Tetragonal TiTaNbRh from first principles

The starting structure is a calculated one from the Alexandria database (agm005190165).

The geometry is from r2SCAN (VASP, 450 eV cutoff) under symmetry constraints. Single-point runs followed with the hybrid HSE06 (VASP). Values from PBEsol (VASP) and the machine-learned potential PET-OMat-S follow a separate relaxation.

Computing times, on virtual CPUs of a shared Intel Xeon server
Method | k-points | One run
r2SCAN (VASP) | 11×11×6 | not given
r2SCAN (GPAW) | 11×11×6 | 4.2 min on 2 CPUs
PBEsol (VASP) | 11×11×6 | not given
mBEEF (VASP) | 11×11×6 | not given
HSE06 (VASP) | 10×10×6 | not given
PET-OMat-S | n/a | under 1 s on 1 CPU
One run is the wall time to compute the 4-atom cell from scratch, at fixed geometry with those k-points, plus any analysis of its bands, orbitals and charges, which differs between methods. HSE06 (VASP) takes its exact exchange from every second k-point along each axis.

The Fermi velocity is from interpolated bands, which at times puts it 10 to 20% too low. HSE06 tends to make a metal's bands too wide and its moments too large, so a GGA is often nearer to measurement. The density of states is a broadened average over interpolated bands, and can be 20% or more from the value at the Fermi level itself.

The crystal is tetragonal (P4mm). Its primitive cell in fractional coordinates:
a, b, c = 3.192, 3.192, 6.463 Å; α, β, γ = 90°, 90°, 90°
Ti 0 0 0.0003
Nb 0.5 0.5 0.7505
Rh 0.5 0.5 0.2457
Ta 0 0 0.4903

Property | r2SCAN | HSE06 | PBEsol | PET-OMat-S
Formation energy (eV/atom) | −0.377 | n/a | −0.352 | −0.351
Volume per atom (Å³) | 16.46 | n/a | 16.06 | 16.71
Bulk modulus (GPa) | n/a | n/a | 198 | 179
Density of states at E_F (states/eV per atom) | 0.64 | 0.44 | 0.69 | n/a
Shear modulus (GPa) | n/a | n/a | 70 | 52
Debye temperature from elasticity (K) | n/a | n/a | 335 | 292
Highest phonon at Γ (cm⁻¹) | n/a | n/a | 274 | 269
Mean Fermi velocity (10⁵ m/s) | 4.1 | 5.9 | 3.9 | n/a

It has no band gap in r2SCAN, and the states at the Fermi level are mainly Rh d, Ti d and Nb d. It has none in HSE06 either.

At 0 K, PBEsol finds no imaginary vibration at the zone centre.